Relaxed structures: CsSnI3

In CsSnI3, every Sn atom was replaced by Ge or Pb. Each began in the structure of CsSnI3, and the atoms and the lattice relaxed within its symmetry.

CsSnI3 (P4/mbm), unstable to distortion according to a learned potential, relaxed in r2SCAN (VASP):
{"group": "P4/mbm", "cell": {"a": 8.672, "c": 6.336}, "sites": [["Cs", "2d", 0, 0.5, 0], ["I", "2a", 0, 0, 0], ["I", "4h", 0.1972, 0.3028, 0.5], ["Sn", "2b", 0, 0, 0.5]]}

CsSnI3 (P4/mbm), unstable to distortion according to a learned potential, relaxed in PBEsol (VASP):
{"group": "P4/mbm", "cell": {"a": 8.53, "c": 6.252}, "sites": [["Cs", "2d", 0, 0.5, 0], ["I", "2a", 0, 0, 0], ["I", "4h", 0.1929, 0.3071, 0.5], ["Sn", "2b", 0, 0, 0.5]]}

CsGeI3 (P4/mbm), unstable to distortion according to a learned potential, relaxed in r2SCAN (VASP):
{"group": "P4/mbm", "cell": {"a": 8.389, "c": 5.984}, "sites": [["Cs", "2d", 0, 0.5, 0], ["Ge", "2b", 0, 0, 0.5], ["I", "2a", 0, 0, 0], ["I", "4h", 0.2388, 0.2612, 0.5]]}

CsGeI3 (P4/mbm), unstable to distortion according to a learned potential, relaxed in PBEsol (VASP):
{"group": "P4/mbm", "cell": {"a": 8.256, "c": 5.894}, "sites": [["Cs", "2d", 0, 0.5, 0], ["Ge", "2b", 0, 0, 0.5], ["I", "2a", 0, 0, 0], ["I", "4h", 0.2347, 0.2653, 0.5]]}

CsPbI3 (P4/mbm), held on the lattice of CsSnI3, relaxed in r2SCAN (VASP):
{"group": "P4/mbm", "cell": {"a": 8.673, "c": 6.336}, "sites": [["Cs", "2d", 0, 0.5, 0], ["I", "2a", 0, 0, 0], ["I", "4h", 0.1844, 0.3156, 0.5], ["Pb", "2b", 0, 0, 0.5]]}

CsPbI3 (P4/mbm), held on the lattice of CsSnI3, relaxed in PBEsol (VASP):
{"group": "P4/mbm", "cell": {"a": 8.53, "c": 6.253}, "sites": [["Cs", "2d", 0, 0.5, 0], ["I", "2a", 0, 0, 0], ["I", "4h", 0.1805, 0.3195, 0.5], ["Pb", "2b", 0, 0, 0.5]]}
